Relaxed structures: Zr3O2

Films of Zr3O2 with (10-11) faces were cut to different thicknesses. Each has the bulk's composition, and bare surfaces. The in-plane lattice was held at the bulk's, and all atoms relaxed.

Zr3O2 (R-3c), relaxed in r2SCAN+D3(BJ):
{"group": "R-3c", "cell": {"a": 5.582, "c": 15.796}, "sites": [["O", "12c", 0, 0, 0.1627], ["Zr", "18e", 0, 0.3314, 0.25]]}

The (10-11) surface of Zr3O2 (R-3c), 6.9 Å film, relaxed in r2SCAN:
15
Lattice="6.1976 -0.0161 0 -2.5204 5.005 0 0 0 19.1516" pbc="T T F"
Zr 3.582 0.641 6.678
O 2.798 4.522 6.955
Zr -1.513 3.602 7.346
O 1.608 0.815 7.603
Zr 1.741 2.957 8.038
Zr 5.678 0.782 8.788
O -0.296 2.975 9.099
Zr 2.57 0.219 9.576
O 2.062 4.163 10.053
Zr 3.944 3.046 10.364
Zr 0.864 2.514 11.114
O 2.664 1.347 11.548
Zr 4.803 0.508 11.806
O -1.023 2.597 12.197
Zr -0.892 4.662 12.474

The (10-11) surface of Zr3O2 (R-3c), 6.9 Å film, relaxed in PBEsol:
15
Lattice="6.161 0 0 -2.4926 4.9498 0 0 0 19.1516" pbc="T T F"
Zr 3.546 0.63 6.701
O 2.781 4.476 6.959
Zr -1.492 3.574 7.373
O 1.584 0.808 7.602
Zr 1.731 2.925 8.072
Zr 5.647 0.79 8.787
O -0.294 2.945 9.114
Zr 2.561 0.211 9.576
O 2.065 4.133 10.038
Zr 3.928 3.027 10.365
Zr 0.875 2.494 11.08
O 2.664 1.352 11.549
Zr 4.766 0.52 11.779
O -0.996 2.574 12.193
Zr -0.854 4.62 12.451

The (10-11) surface of Zr3O2 (R-3c), 6.9 Å film, relaxed in r2SCAN+D3(BJ):
15
Lattice="6.1735 -0.016 0 -2.5106 4.9855 0 0 0 19.1516" pbc="T T F"
Zr 3.566 0.639 6.671
O 2.789 4.505 6.947
Zr -1.504 3.584 7.344
O 1.598 0.811 7.605
Zr 1.735 2.946 8.04
Zr 5.653 0.777 8.785
O -0.295 2.964 9.1
Zr 2.558 0.221 9.576
O 2.054 4.147 10.052
Zr 3.932 3.035 10.367
Zr 0.859 2.505 11.112
O 2.657 1.344 11.547
Zr 4.786 0.502 11.807
O -1.02 2.586 12.205
Zr -0.887 4.646 12.481

The (10-11) surface of Zr3O2 (R-3c), 9.2 Å film, relaxed in r2SCAN:
20
Lattice="6.1976 -0.0161 0 -2.5204 5.005 0 0 0 21.4477" pbc="T T F"
Zr 3.575 0.64 6.662
O 2.795 4.517 6.932
Zr -1.507 3.611 7.337
O 1.6 0.814 7.607
Zr 1.736 2.962 8.031
Zr 5.68 0.781 8.749
O -0.287 2.99 9.105
Zr 2.585 0.239 9.569
O 2.072 4.168 9.985
Zr 3.988 3.048 10.319
Zr 0.87 2.536 11.129
O 2.787 1.416 11.462
Zr 4.794 0.34 11.879
O -1.052 2.61 12.342
Zr -0.822 4.803 12.699
Zr 3.122 2.622 13.417
O 3.258 4.77 13.84
Zr 0.168 1.989 14.11
O 2.064 1.066 14.516
Zr 1.283 4.944 14.786

The (10-11) surface of Zr3O2 (R-3c), 9.2 Å film, relaxed in PBEsol:
20
Lattice="6.161 0 0 -2.4926 4.9498 0 0 0 21.4477" pbc="T T F"
Zr 3.534 0.625 6.696
O 2.771 4.464 6.944
Zr -1.486 3.584 7.374
O 1.572 0.807 7.623
Zr 1.72 2.932 8.078
Zr 5.645 0.786 8.756
O -0.278 2.956 9.138
Zr 2.571 0.231 9.586
O 2.073 4.138 9.993
Zr 3.97 3.027 10.32
Zr 0.874 2.515 11.127
O 2.771 1.404 11.455
Zr 4.766 0.361 11.862
O -1.039 2.586 12.31
Zr -0.801 4.755 12.692
Zr 3.124 2.61 13.369
O 3.272 4.735 13.825
Zr 0.169 1.958 14.073
O 2.073 1.078 14.504
Zr 1.31 4.917 14.751

The (10-11) surface of Zr3O2 (R-3c), 9.2 Å film, relaxed in r2SCAN+D3(BJ):
20
Lattice="6.1735 -0.016 0 -2.5106 4.9855 0 0 0 21.4477" pbc="T T F"
Zr 3.56 0.637 6.66
O 2.786 4.499 6.928
Zr -1.499 3.593 7.338
O 1.591 0.809 7.61
Zr 1.731 2.95 8.036
Zr 5.656 0.776 8.751
O -0.285 2.978 9.108
Zr 2.574 0.239 9.571
O 2.063 4.152 9.987
Zr 3.974 3.037 10.321
Zr 0.866 2.525 11.127
O 2.776 1.41 11.46
Zr 4.777 0.338 11.877
O -1.049 2.6 12.34
Zr -0.817 4.786 12.696
Zr 3.109 2.612 13.412
O 3.249 4.753 13.838
Zr 0.165 1.985 14.11
O 2.054 1.063 14.519
Zr 1.28 4.925 14.788

The (10-11) surface of Zr3O2 (R-3c), 11.5 Å film, relaxed in r2SCAN:
25
Lattice="6.1976 -0.0161 0 -2.5204 5.005 0 0 0 23.7438" pbc="T T F"
Zr 3.582 0.646 6.654
O 2.799 4.52 6.936
Zr -1.496 3.609 7.324
O 1.604 0.811 7.593
Zr 1.742 2.961 8.008
Zr 5.693 0.784 8.744
O -0.287 2.986 9.089
Zr 2.594 0.236 9.557
O 2.08 4.167 9.97
Zr 3.985 3.049 10.324
Zr 0.871 2.55 11.098
O 2.802 1.415 11.467
Zr 4.819 0.339 11.872
O -1.042 2.616 12.277
Zr -0.804 4.844 12.646
Zr 3.139 2.623 13.419
O 3.375 4.819 13.774
Zr 0.03 2.082 14.186
O 2.055 1.029 14.655
Zr 1.421 4.907 15
Zr -1.652 4.388 15.736
O 0.157 3.22 16.151
Zr 2.275 2.371 16.42
O 2.663 4.452 16.808
Zr 5.309 1.516 17.09

The (10-11) surface of Zr3O2 (R-3c), 11.5 Å film, relaxed in PBEsol:
25
Lattice="6.161 0 0 -2.4926 4.9498 0 0 0 23.7438" pbc="T T F"
Zr 3.532 0.626 6.702
O 2.769 4.461 6.956
Zr -1.484 3.58 7.374
O 1.568 0.804 7.618
Zr 1.717 2.927 8.072
Zr 5.648 0.784 8.761
O -0.29 2.948 9.135
Zr 2.573 0.227 9.585
O 2.073 4.137 9.994
Zr 3.961 3.022 10.34
Zr 0.873 2.525 11.103
O 2.787 1.408 11.477
Zr 4.788 0.356 11.872
O -1.027 2.59 12.267
Zr -0.785 4.792 12.641
Zr 3.138 2.607 13.404
O 3.367 4.788 13.75
Zr 0.049 2.059 14.159
O 2.06 1.029 14.609
Zr 1.439 4.87 14.983
Zr -1.611 4.354 15.672
O 0.184 3.209 16.125
Zr 2.264 2.364 16.37
O 2.691 4.422 16.787
Zr 5.319 1.525 17.042

The (10-11) surface of Zr3O2 (R-3c), 11.5 Å film, relaxed in r2SCAN+D3(BJ):
25
Lattice="6.1735 -0.016 0 -2.5106 4.9855 0 0 0 23.7438" pbc="T T F"
Zr 3.566 0.643 6.655
O 2.79 4.501 6.933
Zr -1.489 3.591 7.329
O 1.594 0.808 7.598
Zr 1.735 2.949 8.017
Zr 5.667 0.779 8.748
O -0.286 2.975 9.098
Zr 2.581 0.237 9.562
O 2.07 4.153 9.975
Zr 3.97 3.039 10.329
Zr 0.869 2.539 11.1
O 2.792 1.409 11.467
Zr 4.801 0.338 11.872
O -1.037 2.605 12.277
Zr -0.8 4.823 12.643
Zr 3.125 2.614 13.415
O 3.361 4.803 13.769
Zr 0.029 2.077 14.182
O 2.048 1.025 14.646
Zr 1.42 4.89 14.995
Zr -1.646 4.371 15.726
O 0.159 3.21 16.146
Zr 2.268 2.359 16.414
O 2.653 4.432 16.811
Zr 5.29 1.511 17.089

The (10-11) surface of Zr3O2 (R-3c), 13.8 Å film, relaxed in r2SCAN:
30
Lattice="6.1976 -0.0161 0 -2.5204 5.005 0 0 0 26.0399" pbc="T T F"
Zr 3.582 0.647 6.639
O 2.801 4.523 6.916
Zr -1.496 3.616 7.311
O 1.605 0.818 7.58
Zr 1.744 2.964 7.998
Zr 5.689 0.786 8.73
O -0.286 2.991 9.079
Zr 2.593 0.243 9.546
O 2.08 4.171 9.958
Zr 3.988 3.057 10.306
Zr 0.877 2.551 11.086
O 2.799 1.414 11.447
Zr 4.822 0.347 11.861
O -1.037 2.619 12.262
Zr -0.802 4.839 12.649
Zr 3.148 2.617 13.391
O 3.383 4.837 13.778
Zr 0.045 2.103 14.179
O 2.067 1.037 14.593
Zr 1.469 4.905 14.954
Zr -1.642 4.399 15.734
O 0.266 3.285 16.082
Zr 2.273 2.208 16.494
O 2.632 4.464 16.961
Zr -0.822 1.665 17.31
Zr 0.602 4.491 18.042
O 3.262 1.633 18.46
Zr 3.842 3.839 18.729
O -0.455 2.932 19.124
Zr 1.284 1.804 19.4

The (10-11) surface of Zr3O2 (R-3c), 13.8 Å film, relaxed in PBEsol:
30
Lattice="6.161 0 0 -2.4926 4.9498 0 0 0 26.0399" pbc="T T F"
Zr 3.533 0.624 6.696
O 2.77 4.461 6.951
Zr -1.482 3.583 7.373
O 1.569 0.807 7.616
Zr 1.717 2.928 8.072
Zr 5.642 0.784 8.759
O -0.289 2.951 9.135
Zr 2.569 0.232 9.585
O 2.07 4.137 9.993
Zr 3.961 3.028 10.334
Zr 0.874 2.524 11.103
O 2.78 1.403 11.467
Zr 4.789 0.36 11.872
O -1.025 2.59 12.267
Zr -0.791 4.789 12.659
Zr 3.142 2.6 13.381
O 3.377 4.799 13.773
Zr 0.055 2.079 14.168
O 2.064 1.036 14.573
Zr 1.478 4.865 14.937
Zr -1.61 4.361 15.706
O 0.281 3.252 16.047
Zr 2.275 2.208 16.455
O 2.64 4.439 16.905
Zr -0.798 1.655 17.281
Zr 0.634 4.461 17.967
O 3.275 1.633 18.424
Zr 3.834 3.806 18.666
O -0.418 2.928 19.089
Zr 1.311 1.815 19.344

The (10-11) surface of Zr3O2 (R-3c), 13.8 Å film, relaxed in r2SCAN+D3(BJ):
30
Lattice="6.1735 -0.016 0 -2.5106 4.9855 0 0 0 26.0399" pbc="T T F"
Zr 3.568 0.644 6.645
O 2.793 4.503 6.92
Zr -1.486 3.598 7.321
O 1.596 0.813 7.589
Zr 1.738 2.952 8.012
Zr 5.665 0.781 8.738
O -0.284 2.979 9.091
Zr 2.582 0.242 9.555
O 2.072 4.155 9.966
Zr 3.973 3.045 10.314
Zr 0.874 2.539 11.092
O 2.789 1.408 11.452
Zr 4.804 0.345 11.864
O -1.033 2.608 12.265
Zr -0.798 4.819 12.65
Zr 3.135 2.608 13.39
O 3.37 4.819 13.775
Zr 0.043 2.096 14.176
O 2.058 1.033 14.588
Zr 1.463 4.888 14.948
Zr -1.636 4.381 15.726
O 0.265 3.272 16.074
Zr 2.266 2.199 16.485
O 2.621 4.448 16.949
Zr -0.817 1.66 17.302
Zr 0.599 4.474 18.028
O 3.251 1.628 18.451
Zr 3.823 3.829 18.719
O -0.456 2.924 19.12
Zr 1.279 1.797 19.395
